Computed properties of LiSe8 (C2/m)

LiSe8 was derived from LiO8 (C2/m) by replacing O by Se.

How was it computed?
We optimised the atoms and lattice with plane-wave rVV10 in our DFT code, keeping the symmetry. For comparison we relaxed it with the hybrid HSE06+D3(BJ) (our DFT code), r2SCAN+D3(BJ) (our DFT code) and LDA (VASP).

Computing times, on virtual CPUs of a shared AMD EPYC server
Method | k-points | One run
rVV10 (our DFT code) | 5×5×6 | 51 s on 1 CPU
LDA (VASP) | 5×5×6 | not given
r2SCAN+D3(BJ) (our DFT code) | 5×5×6 | 45 s on 1 CPU
HSE06+D3(BJ) (our DFT code) | 5×5×6 | 51 s on 6 CPUs
One run is the wall time to compute the 9-atom cell from scratch, at fixed geometry with those k-points, plus any analysis of its bands, orbitals and charges, which differs between methods.

HSE06+D3(BJ) (our DFT code): In tests on layered crystals, this functional made a layer's own lattice about 1% too small, and put the layers about 3% too close. HSE06+D3(BJ) tends to make a metal's bands too wide and its moments too large, so a GGA is often nearer to measurement. The density of states is a broadened average over interpolated bands, and can be 20% or more from the value at the Fermi level itself. The geometry comes from the rVV10 functional, which tends to make lattice constants too large, by up to about 3%.

What does the calculation predict?
Method | Formation energy (eV/atom) | Volume per atom (Å³) | Density of states at E_F (states/eV per atom) | Highest phonon at Γ (cm⁻¹)
rVV10 | −0.080 | 26.39 | 0.29 | 335
HSE06+D3(BJ) | −0.033 | 23.54 | 0.21 | 386
r2SCAN+D3(BJ) | −0.097 | 25.32 | 0.27 | 373
LDA | −0.055 | 23.56 | 0.27 | n/a

It has no band gap in rVV10, and the states at the Fermi level are mainly Se p. It has none in HSE06+D3(BJ) either.

What is known of its stability?
At 0 K, rVV10 finds a vibration that is very soft or unstable.

Where are the atoms?
data_LiSe8
_symmetry_space_group_name_H-M 'C2/m'
_symmetry_Int_Tables_number 12
_cell_length_a 11.27
_cell_length_b 8.301
_cell_length_c 5.567
_cell_angle_alpha 90
_cell_angle_beta 114.19
_cell_angle_gamma 90
loop_
_atom_site_label
_atom_site_fract_x
_atom_site_fract_y
_atom_site_fract_z
Li1 0 0 0
Se1 0.2575 0 0.2785
Se2 0.6606 0 0.2831
Se3 0.4519 0.2635 0.2794